Crystal record: AgAuCo2In8 (P422)

This crystal was built from AgCuIn4 (I422; itself made from AgIn2 by substitution) by replacing 50% of the Ag by Au in an ordered pattern, then replacing Cu by Co.

Structure relaxed by PBEsol in the program VASP. Relaxed separately: the machine-learned potential PET-OMat-S.

Computing times, on virtual CPUs of a shared server
Method | k-points | One run
PBEsol (VASP) | 6×5×5 | 4.8 min on 8 CPUs
PET-OMat-S | n/a | under 1 s on 1 CPU
One run is the wall time to compute the 12-atom cell from scratch, at fixed geometry with those k-points, plus any analysis of its bands, orbitals and charges, which differs between methods.

The density of states is a broadened average over interpolated bands, and can be 20% or more from the value at the Fermi level itself. In a related crystal, the density of states within 0.4 eV of E_F still moved on a denser k-mesh. The spins were started parallel, and another order may lie lower.

The crystal is tetragonal (P422). Its primitive cell in POSCAR format:
AgAuCo2In8
1.0
0 0 5.3866
-6.6124 0 0
0 -6.6124 0
Co Au Ag In
2 1 1 8
Direct
0.5 0 0
0 0.5 0.5
0 0 0
0.5 0.5 0.5
0.2499 0.337 0.1637
0.7501 0.8363 0.663
0.2499 0.8363 0.337
0.7501 0.337 0.8363
0.2499 0.1637 0.663
0.7501 0.663 0.1637
0.2499 0.663 0.8363
0.7501 0.1637 0.337

At 0 K, PET-OMat-S finds no imaginary vibration at the zone centre.

Formation energy (eV/atom): PBEsol gives −0.017, PET-OMat-S gives 0.009
Spin moment per atom (μB): PBEsol gives 0.02
Volume per atom (Å³): PBEsol gives 19.63, PET-OMat-S gives 20.83
Bulk modulus (GPa): PET-OMat-S gives 65
Density of states within 0.4 eV of E_F (states/eV per atom): PBEsol gives 0.67

It has no band gap in PBEsol.